Computed properties of Re3MoO12 (Cmmm)

Re3MoO12 was derived from W3MoO12 (Cmmm; itself made from WO3 by substitution) by replacing W by Re.

How was it computed?
Structure relaxed by LDA in the program VASP. Relaxed separately: the machine-learned potential PET-OMat-S.

Computing times, on virtual CPUs of a shared server
Method | k-points | One run
LDA (VASP) | 5×5×9 | 3.7 min on 8 CPUs
r2SCAN (VASP) | 5×5×9 | 3.6 min on 12 CPUs
PET-OMat-S | n/a | under 1 s on 1 CPU
One run is the wall time to compute the 16-atom cell from scratch, at fixed geometry with those k-points, plus any analysis of its bands, orbitals and charges, which differs between methods.

The density of states is a broadened average over interpolated bands, and can be 20% or more from the value at the Fermi level itself.

Where are the atoms?
data_Re3MoO12
_symmetry_space_group_name_H-M 'Cmmm'
_symmetry_Int_Tables_number 65
_cell_length_a 7.509
_cell_length_b 15.027
_cell_length_c 3.751
_cell_angle_alpha 90
_cell_angle_beta 90
_cell_angle_gamma 90
loop_
_atom_site_label
_atom_site_fract_x
_atom_site_fract_y
_atom_site_fract_z
O1 0.25 0.25 0
O2 0 0.3751 0
O3 0 0.2506 0.5
O4 0.2517 0 0
O5 0 0.5 0.5
O6 0 0.1263 0
O7 0 0 0.5
Mo1 0 0 0
Re1 0 0.2496 0
Re2 0 0.5 0

What is known of its stability?
At 0 K, PET-OMat-S finds no imaginary vibration in a supercell of 32 atoms.

What does the calculation predict?
Method | Formation energy (eV/atom) | Volume per atom (Å³) | Bulk modulus (GPa) | Density of states within 0.4 eV of E_F (states/eV per atom)
LDA | −2.034 | 13.23 | n/a | 0.19
PET-OMat-S | n/a | 13.68 | 226 | n/a

It has no band gap in LDA, and the states at the Fermi level are mainly Re d and O p.